NaCo5O3F5 (Cm)

The starting structure is that of LiCo5O3F5 (Cm), with Li replaced by Na.

The DFT code relaxed the cell in PBE, with the DFT code's soft PAW datasets, plane waves to 420 eV, Gaussian smearing of 0.02 eV. A copy was also relaxed with the machine-learned potential SevenNet-0.

Computing times, on virtual CPUs of a shared Intel Xeon (Granite Rapids) server
Method | k-points | One run
PBE | 5×5×5 | 75 s on 8 CPUs
SevenNet-0 | n/a | under 1 s on 1 CPU
One run is the wall time to compute the 14-atom cell from scratch, at fixed geometry with those k-points, plus any analysis of its bands, orbitals and charges, which differs between methods.

Bulk NaCo5O3F5 was computed with parallel spins. At its relaxed geometry under PBE, the lower of two antiparallel starts ends about 70 meV per magnetic atom lower, so the moment, gap and stability given are not the ground state's.

data_NaCo5O3F5
_symmetry_space_group_name_H-M 'Cm'
_symmetry_Int_Tables_number 8
_cell_length_a 10.591
_cell_length_b 5.994
_cell_length_c 6.236
_cell_angle_alpha 90
_cell_angle_beta 123.79
_cell_angle_gamma 90
loop_
_atom_site_label
_atom_site_fract_x
_atom_site_fract_y
_atom_site_fract_z
O1 0.6041 0 0.8302
O2 0.1533 0 0.4454
O3 0.6283 0 0.3904
F1 0.3749 0.2547 0.3749
F2 0.3763 0.2616 0.8697
F3 0.1186 0 0.8581
Na1 0.3692 0 0.1117
Co1 0.1246 0.2745 0.6111
Co2 0.0342 0 0.0805
Co3 0.3787 0 0.6237
Co4 0.712 0 0.1986

Na has 5 F at 2.21 to 2.22 and 1 O at 2.29 Å.

Band gap (eV): PBE gives 0.05
Formation energy (eV/atom): PBE gives −1.304
Spin moment per atom (μB): PBE gives 1.07
Volume per atom (Å³): PBE gives 11.75, SevenNet-0 gives 12.18
Bulk modulus (GPa): SevenNet-0 gives 77

The PBE gap is so narrow that the bands may be crossed or inverted.

At 0 K, SevenNet-0 finds no imaginary vibration at the zone centre.